Crystal record: CaMgGa2 (Fm-3m)

This crystal was modelled from CaMgIn2 (Fm-3m) by replacing In by Ga.

r2SCAN: meta-GGA DFT (VASP), gave the structure
PBEsol: plane-wave DFT (VASP), relaxed for itself
SevenNet-l3i5: machine-learned potential, relaxed for itself

Computing times, on virtual CPUs of a shared Intel Xeon server
Method | k-points | One run
r2SCAN (VASP) | 7×7×7 | not given
r2SCAN (GPAW) | 7×7×7 | 78 s on 2 CPUs
PBEsol (VASP) | 7×7×7 | not given
MS2 (GPAW) | 7×7×7 | 41 s on 2 CPUs
MS0 (VASP) | 7×7×7 | not given
HSE06 (VASP) | 3×3×3 | not given
SevenNet-l3i5 | n/a | under 1 s on 1 CPU
One run is the wall time to compute the 4-atom cell from scratch, at fixed geometry with those k-points, plus any analysis of its bands, orbitals and charges, which differs between methods. Semilocal runs correct the energies, forces and stresses of HSE06 (VASP) for a coarse k-mesh, and a single run's time leaves them out.

{"space_group": "Fm-3m (No. 225)", "abc_angstrom": [6.966, 6.966, 6.966], "angles": [90, 90, 90], "sites": [["Mg", "4b", 0, 0, 0.5], ["Ca", "4a", 0, 0, 0], ["Ga", "8c", 0.25, 0.25, 0.25]]}

Property | Method and value
Formation energy (eV/atom) | r2SCAN gives −0.337, PBEsol gives −0.345, SevenNet-l3i5 gives −0.363
Volume per atom (Å³) | r2SCAN gives 21.13, PBEsol gives 20.68, SevenNet-l3i5 gives 21.31
Bulk modulus (GPa) | PBEsol gives 46, SevenNet-l3i5 gives 51
Shear modulus (GPa) | PBEsol gives 26, SevenNet-l3i5 gives 20
Debye temperature from elasticity (K) | PBEsol gives 301, SevenNet-l3i5 gives 271
Highest TO phonon at Γ (cm⁻¹) | PBEsol gives 212, SevenNet-l3i5 gives 213

It has no band gap in r2SCAN. It has none in HSE06 either.

At 0 K, PBEsol finds a vibration that is very soft or unstable, though local-orbital PBEsol in the program SIESTA finds no imaginary vibration at the zone centre.